BaTmFe4O7 (P1)

The starting structure is Materials Project mp-1103591.

VASP relaxed the atoms and the lattice in PBE+U, with PBE PAW potentials (O, Fe_pv, Ba_sv_GW, Tm_3), a 520 eV cutoff, Gaussian smearing of 0.05 eV, U = 5.3 eV on Fe d and 5×5×5 k-points along the computed cell's own vectors. r2SCAN was run once at that geometry, with no U, from the same starting spins. The spins are collinear and spin–orbit coupling is left out, so no moment has an orbital part. An atom's moment is the part within a sphere round it, so the atoms' moments needn't add up to the cell's. In a test, such moments on V to Ni lay typically 0.2 to 0.4 μB from measured ordered moments. In a test, a search of spin orders like the one below ended with antiparallel spins for three in four known antiferromagnets, and with parallel ones for seven in eight ferromagnets.

Computing times, on virtual CPUs of a shared Intel Xeon server
Method | k-points | Work | Runs | Total CPU time
PBE+U (VASP) | 5×5×5 | 1 cell of 13 atoms, relaxed | 25 | 21 h
r2SCAN (VASP) | 5×5×5 | 1 cell of 13 atoms, fixed geometry | 1 | 2.1 h
A total includes any relaxation, mostly from another method's geometry, and further runs for band edges, spin states, other properties or references, whose cells and meshes can differ.

The 4f electrons of Tm are frozen in the core, as in Tm³⁺, so no computed moment includes theirs. By Hund's rules the free ion has 7 μB, from spin and orbit together, and a crystal's field can lower that. The PBE+U formation energy is against the pure elements, each relaxed by the same method but with no U on Fe. It includes the fitted corrections of Wang et al. (2021) that the Materials Project uses: −0.687 eV for each O and −2.256 eV for each Fe. In a test on known compounds, such values lay typically 0.05 eV per atom from measured enthalpies, and over 0.18 in one case of ten. It doesn't show whether the crystal is stable against other compounds.

Property | Method and value
Net spin moment of the 13-atom cell, without the 4f electrons of Tm | PBE+U gives 1.00 μB, r2SCAN gives 0.98 μB
Formation energy | PBE+U gives −2.274 eV/atom
Volume | PBE+U gives 14.22 Å³ per atom

In PBE+U the state given has antiparallel spins that don't cancel, and a gap at the computed k-points. Its spins started with sizes of 5 μB on Fe. The crystal was first relaxed from a start with parallel spins, and two other patterns of signs were then tried at that geometry. The lower lay 44 meV per atom of Fe below the first state, so it was relaxed in its turn and was taken further. The first had parallel spins, with a net moment of 17.00 μB for this cell. An order that wasn't tried may lie lower. While the symmetry was kept, the lowest of these states had partly filled d levels and no gap. So it was relaxed again with no symmetry, which lets the d orbitals fill otherwise. That lowered it by 43 meV per atom, and gave the structure and values here. The orders weren't compared again. Any distortions of under 0.02 Å were then averaged out. The crystal started in the space group I-4 and ended in P1. That change may belong to this one state at 0 K, and need not be seen in a sample.

The crystal is triclinic (P1). Its 13-atom cell in POSCAR format:
BaTmFe4O7
1.0
-3.1616 3.1033 4.6407
3.1121 -3.1224 4.62
3.2309 3.1916 -4.6537
O Fe Ba Tm
7 4 1 1
Direct
0.2118 0.7076 0.9107
0.8272 0.3204 0.0941
0.2537 0.1744 0.4977
0.6826 0.7896 0.5139
0.7128 0.7549 0.9543
0.2421 0.2455 0.9975
0.7599 0.2476 0.5001
0.6422 0.4194 0.2774
0.128 0.3472 0.734
0.5981 0.8621 0.2198
0.6452 0.3743 0.7741
0.2649 0.7455 0.5134
0.9926 0.9973 0.9985

Spin moments in μB, without the 4f electrons of Tm, in the same order of atoms:
PBE+U: 0.10 0.00 0.11 0.01 −0.07 0.17 0.10 3.68 4.17 −3.65 −3.66 0.00 0.02
r2SCAN: 0.08 0.02 0.11 0.02 −0.15 0.23 0.09 3.60 3.88 −3.48 −3.47 0.00 0.02